Computed properties of BaSrAu3Pb4As (Pmm2)

BaSrAu3Pb4As was derived from Ba2Au3Sn4As (P-4m2) by replacing Sn by Al, then making a 1 + 1 superlattice of Ba and Sr (001) planes (on the ordered crystal's own axes), then replacing Al by Pb.

Method
r2SCAN: meta-GGA DFT (our DFT code), gave the structure
HSE06: hybrid DFT (our DFT code), relaxed for itself
PBEsol: plane-wave DFT (our DFT code), relaxed for itself
SevenNet-0: machine-learned potential, relaxed for itself

Computing times, on virtual CPUs of a shared AMD EPYC server
Method | k-points | One run
r2SCAN (our DFT code) | 7×7×3 | 2.2 min on 1 CPU
r2SCAN (VASP) | 7×7×3 | not given
PBEsol (our DFT code) | 7×7×3 | 77 s on 1 CPU
MS-PBEl (VASP) | 7×7×3 | not given
r2SCAN+SOC (our DFT code) | 7×7×3 | 2.2 min on 2 CPUs
HSE06 (our DFT code) | 7×7×3 | 63 s on 8 CPUs
SevenNet-0 | n/a | under 1 s on 1 CPU
One run is the wall time to compute the 10-atom cell from scratch, at fixed geometry with those k-points, plus any analysis of its bands, orbitals and charges, which differs between methods.

A machine-learned potential finds that this structure, once disturbed, distorts and gains at least 7 meV per atom. HSE06 tends to make a metal's bands too wide and its moments too large, so a GGA is often nearer to measurement. The density of states is a broadened average over interpolated bands, and can be 20% or more from the value at the Fermi level itself.

Structure
data_BaSrAu3Pb4As
_symmetry_space_group_name_H-M 'Pmm2'
_symmetry_Int_Tables_number 25
_cell_length_a 5.09
_cell_length_b 5.129
_cell_length_c 10.99
_cell_angle_alpha 90
_cell_angle_beta 90
_cell_angle_gamma 90
loop_
_atom_site_label
_atom_site_fract_x
_atom_site_fract_y
_atom_site_fract_z
As1 0.5 0.5 0.998
Pb1 0.5 0.5 0.5027
Pb2 0 0 0.5042
Pb3 0.5 0 0.1204
Pb4 0 0.5 0.8751
Sr1 0.5 0 0.7729
Ba1 0 0.5 0.2349
Au1 0 0 0.993
Au2 0.5 0 0.3741
Au3 0 0.5 0.6248

Properties
Method | Formation energy (eV/atom) | Volume per atom (Å³) | Density of states at E_F (states/eV per atom) | Highest phonon at Γ (cm⁻¹)
r2SCAN | −0.467 | 28.69 | 0.48 | n/a
HSE06 | −0.410 | 28.66 | 0.39 | n/a
PBEsol | −0.385 | 27.81 | 0.47 | 137
SevenNet-0 | −0.415 | 30.19 | n/a | 110

It has no band gap in r2SCAN. It has none in HSE06 either.

Stability
At 0 K, PBEsol finds a vibration that is very soft or unstable.